Relaxed structures: Sc5Se4S

Films of Sc5Se4S were cut with (100) or (110) faces. Each has the bulk's composition, and bare surfaces. Indices refer to the conventional cell of the ordered crystal (I4/m). On the cubic axes of the simpler crystal in which S and Se aren't told apart, (100) is of the type {310} and (110) is of the type {210}. The in-plane lattice was held at the bulk's, and all atoms relaxed.

Sc5Se4S (I4/m), relaxed in r2SCAN+SOC:
{"group": "I4/m", "cell": {"a": 8.587, "c": 5.4}, "sites": [["S", "2b", 0, 0, 0.5], ["Sc", "2a", 0, 0, 0], ["Sc", "8h", 0.0934, 0.7262, 0.5], ["Se", "8h", 0.0942, 0.6969, 0]]}

The (100) surface of Sc5Se4S (I4/m), 8.5 Å film, relaxed in r2SCAN:
20
Lattice="5.4004 0 0 0 8.5819 0 0 0 21.0441" pbc="T T F"
Se 0 7.853 6.541
Sc 2.7 8.033 6.981
Se 2.7 1.98 7.318
Sc 0 1.815 7.736
S 0 4.304 8.378
Sc 2.7 4.293 8.585
Sc 0 6.739 9.136
Se 2.7 6.887 9.286
Se 0 0.822 10.071
Sc 2.7 0.883 10.095
Sc 0 3.408 10.949
Se 2.7 3.469 10.973
Se 0 5.986 11.758
Sc 2.7 6.134 11.908
Sc 0 8.579 12.459
S 2.7 8.569 12.666
Sc 2.7 2.476 13.308
Se 0 2.311 13.726
Sc 0 4.84 14.063
Se 2.7 5.02 14.504

The (100) surface of Sc5Se4S (I4/m), 8.5 Å film, relaxed in PBEsol:
20
Lattice="5.3361 0 0 0 8.4743 0 0 0 21.0441" pbc="T T F"
Se 0 7.738 6.575
Sc 2.668 7.911 7.022
Se 2.668 1.941 7.363
Sc 0 1.788 7.768
S 0 4.249 8.377
Sc 2.668 4.247 8.6
Sc 0 6.648 9.144
Se 2.668 6.818 9.318
Se 0 0.786 10.071
Sc 2.668 0.896 10.136
Sc 0 3.342 10.909
Se 2.668 3.451 10.973
Se 0 5.894 11.726
Sc 2.668 6.064 11.9
Sc 0 8.465 12.444
S 2.668 8.462 12.667
Sc 2.668 2.449 13.276
Se 0 2.296 13.681
Sc 0 4.8 14.022
Se 2.668 4.973 14.469

The (100) surface of Sc5Se4S (I4/m), 8.5 Å film, relaxed in r2SCAN+SOC:
20
Lattice="5.4009 0 0 0 8.5852 0 0 0 21.0441" pbc="T T F"
Se 0 7.856 6.541
Sc 2.7 8.036 6.981
Se 2.7 1.98 7.318
Sc 0 1.816 7.736
S 0 4.305 8.378
Sc 2.7 4.295 8.584
Sc 0 6.741 9.133
Se 2.7 6.889 9.287
Se 0 0.822 10.071
Sc 2.7 0.884 10.095
Sc 0 3.409 10.949
Se 2.7 3.47 10.973
Se 0 5.989 11.757
Sc 2.7 6.137 11.912
Sc 0 8.583 12.46
S 2.7 8.573 12.666
Sc 2.7 2.477 13.308
Se 0 2.313 13.726
Sc 0 4.842 14.063
Se 2.7 5.022 14.503

The (110) surface of Sc5Se4S (I4/m), 12.0 Å film, relaxed in r2SCAN:
20
Lattice="5.4004 0 0 -2.7002 6.0683 0 0 0 23.7553" pbc="T T F"
Se 0 4.741 6.295
Sc 2.7 4.772 6.776
Se 2.7 2.324 7.528
Sc 0 2.432 7.853
S 0 0.043 8.82
Sc 0 6.01 8.762
Sc 2.7 3.824 9.898
Se 0 3.683 10.178
Sc 0 1.088 11.058
Se 2.7 1.253 11.235
Se 2.7 4.815 12.52
Sc 0 4.981 12.697
Se 0 2.386 13.578
Sc 2.7 2.244 13.858
S 0 6.025 14.936
Sc 0 0.058 14.994
Sc 0 3.637 15.902
Se 2.7 3.745 16.227
Sc 2.7 1.296 16.979
Se 0 1.328 17.46

The (110) surface of Sc5Se4S (I4/m), 12.0 Å film, relaxed in PBEsol:
20
Lattice="5.3361 0 0 -2.668 5.9923 0 0 0 23.7553" pbc="T T F"
Se 0 4.7 6.357
Sc 2.668 4.707 6.824
Se 2.668 2.275 7.547
Sc 0 2.418 7.905
Sc 0 5.94 8.823
S 0 0.033 8.855
Sc 2.668 3.741 9.914
Se 0 3.637 10.216
Sc 0 1.071 11.082
Se 2.668 1.253 11.253
Se 2.668 4.739 12.503
Sc 0 4.921 12.674
Se 0 2.355 13.54
Sc 2.668 2.252 13.841
Sc 0 0.052 14.933
S 0 5.959 14.9
Sc 0 3.574 15.851
Se 2.668 3.717 16.209
Sc 2.668 1.285 16.932
Se 0 1.292 17.398

The (110) surface of Sc5Se4S (I4/m), 12.0 Å film, relaxed in r2SCAN+SOC:
20
Lattice="5.4009 0 0 -2.7004 6.0706 0 0 0 23.7553" pbc="T T F"
Se 0 4.742 6.295
Sc 2.7 4.773 6.776
Se 2.7 2.324 7.528
Sc 0 2.433 7.853
S 0 0.044 8.819
Sc 0 6.012 8.761
Sc 2.7 3.826 9.898
Se 0 3.683 10.177
Sc 0 1.088 11.059
Se 2.7 1.253 11.234
Se 2.7 4.817 12.521
Sc 0 4.983 12.696
Se 0 2.387 13.578
Sc 2.7 2.245 13.857
S 0 6.027 14.936
Sc 0 0.059 14.994
Sc 0 3.638 15.902
Se 2.7 3.747 16.228
Sc 2.7 1.297 16.979
Se 0 1.329 17.46
